Relaxed structures: WN

In WN, one W atom in 16 (site 2 of 2) was replaced by V, In or Bi. All runs used one cell of 32 atoms, in which the atoms and the lattice relaxed.

V substituting for W (site 2 of 2) in WN (P63mc), 1 in 16, relaxed in r2SCAN (VASP):
{"group": "P3m1", "cell": {"a": 5.714, "c": 11.452}, "sites": [["N", "1b", "1/3", "2/3", 0.3836], ["N", "1b", "1/3", "2/3", 0.8847], ["N", "1c", "2/3", "1/3", 0.1356], ["N", "1c", "2/3", "1/3", 0.6332], ["N", "3d", 0.1649, 0.3299, 0.1196], ["N", "3d", 0.1669, 0.3337, 0.6145], ["N", "3d", 0.3305, 0.1652, 0.3621], ["N", "3d", 0.3341, 0.167, 0.8667], ["V", "1a", 0, 0, 0.2474], ["W", "1a", 0, 0, 0.0002], ["W", "1a", 0, 0, 0.4923], ["W", "1a", 0, 0, 0.7461], ["W", "3d", 0.024, 0.512, 0.745], ["W", "3d", 0.026, 0.513, 0.2458], ["W", "3d", 0.5119, 0.0238, 0.4937], ["W", "3d", 0.5119, 0.0239, 0.9963]]}

V substituting for W (site 2 of 2) in WN (P63mc), 1 in 16, relaxed in PBEsol (VASP):
{"group": "P3m1", "cell": {"a": 5.659, "c": 11.438}, "sites": [["N", "1b", "1/3", "2/3", 0.3783], ["N", "1b", "1/3", "2/3", 0.879], ["N", "1c", "2/3", "1/3", 0.13], ["N", "1c", "2/3", "1/3", 0.6281], ["N", "3d", 0.1648, 0.3295, 0.1209], ["N", "3d", 0.1667, 0.3333, 0.6162], ["N", "3d", 0.3303, 0.1652, 0.3642], ["N", "3d", 0.3339, 0.1669, 0.8684], ["V", "1a", 0, 0, 0.2478], ["W", "1a", 0, 0, 0.0007], ["W", "1a", 0, 0, 0.4927], ["W", "1a", 0, 0, 0.7464], ["W", "3d", 0.0137, 0.5069, 0.745], ["W", "3d", 0.0153, 0.5076, 0.2455], ["W", "3d", 0.5061, 0.0121, 0.9963], ["W", "3d", 0.5071, 0.0142, 0.4938]]}

In substituting for W (site 2 of 2) in WN (P63mc), 1 in 16, relaxed in r2SCAN (VASP):
{"group": "P3m1", "cell": {"a": 5.749, "c": 11.595}, "sites": [["In", "1a", 0, 0, 0.2422], ["N", "1b", "1/3", "2/3", 0.387], ["N", "1b", "1/3", "2/3", 0.8844], ["N", "1c", "2/3", "1/3", 0.1372], ["N", "1c", "2/3", "1/3", 0.6374], ["N", "3d", 0.1668, 0.3336, 0.6175], ["N", "3d", 0.1732, 0.3463, 0.1074], ["N", "3d", 0.3362, 0.1681, 0.8633], ["N", "3d", 0.3471, 0.1736, 0.3716], ["W", "1a", 0, 0, 0.497], ["W", "1a", 0, 0, 0.7451], ["W", "1a", 0, 0, 0.9912], ["W", "3d", 0.0266, 0.5133, 0.7456], ["W", "3d", 0.0288, 0.5144, 0.2467], ["W", "3d", 0.5126, 0.0253, 0.9936], ["W", "3d", 0.5131, 0.0262, 0.4983]]}

In substituting for W (site 2 of 2) in WN (P63mc), 1 in 16, relaxed in PBEsol (VASP):
{"group": "P3m1", "cell": {"a": 5.686, "c": 11.6}, "sites": [["In", "1a", 0, 0, 0.244], ["N", "1b", "1/3", "2/3", 0.378], ["N", "1b", "1/3", "2/3", 0.8791], ["N", "1c", "2/3", "1/3", 0.1299], ["N", "1c", "2/3", "1/3", 0.6295], ["N", "3d", 0.1659, 0.3318, 0.621], ["N", "3d", 0.1734, 0.3468, 0.1081], ["N", "3d", 0.335, 0.1675, 0.8652], ["N", "3d", 0.3472, 0.1736, 0.377], ["W", "1a", 0, 0, 0.4979], ["W", "1a", 0, 0, 0.7457], ["W", "1a", 0, 0, 0.9926], ["W", "3d", 0.0152, 0.5076, 0.7453], ["W", "3d", 0.0154, 0.5077, 0.2454], ["W", "3d", 0.5015, 0.0031, 0.4977], ["W", "3d", 0.5084, 0.0167, 0.9927]]}

Bi substituting for W (site 2 of 2) in WN (P63mc), 1 in 16, relaxed in r2SCAN (VASP):
{"group": "P3m1", "cell": {"a": 5.798, "c": 11.65}, "sites": [["Bi", "1a", 0, 0, 0.241], ["N", "1b", "1/3", "2/3", 0.3884], ["N", "1b", "1/3", "2/3", 0.8825], ["N", "1c", "2/3", "1/3", 0.136], ["N", "1c", "2/3", "1/3", 0.6408], ["N", "3d", 0.1658, 0.3316, 0.6197], ["N", "3d", 0.1792, 0.3584, 0.0984], ["N", "3d", 0.3338, 0.1669, 0.8611], ["N", "3d", 0.3563, 0.1782, 0.3803], ["W", "1a", 0, 0, 0.4994], ["W", "1a", 0, 0, 0.7459], ["W", "1a", 0, 0, 0.9887], ["W", "3d", 0.0297, 0.5148, 0.7458], ["W", "3d", 0.0301, 0.515, 0.2459], ["W", "3d", 0.5127, 0.0254, 0.991], ["W", "3d", 0.5172, 0.0345, 0.5015]]}

Bi substituting for W (site 2 of 2) in WN (P63mc), 1 in 16, relaxed in PBEsol (VASP):
{"group": "P3m1", "cell": {"a": 5.734, "c": 11.639}, "sites": [["Bi", "1a", 0, 0, 0.2425], ["N", "1b", "1/3", "2/3", 0.3831], ["N", "1b", "1/3", "2/3", 0.8797], ["N", "1c", "2/3", "1/3", 0.1309], ["N", "1c", "2/3", "1/3", 0.6347], ["N", "3d", 0.1655, 0.3309, 0.622], ["N", "3d", 0.1789, 0.3577, 0.101], ["N", "3d", 0.3338, 0.1669, 0.863], ["N", "3d", 0.3557, 0.1779, 0.3814], ["W", "1a", 0, 0, 0.5003], ["W", "1a", 0, 0, 0.7463], ["W", "1a", 0, 0, 0.9903], ["W", "3d", 0.02, 0.51, 0.7454], ["W", "3d", 0.0206, 0.5103, 0.2452], ["W", "3d", 0.5077, 0.0154, 0.5002], ["W", "3d", 0.5096, 0.0192, 0.9906]]}
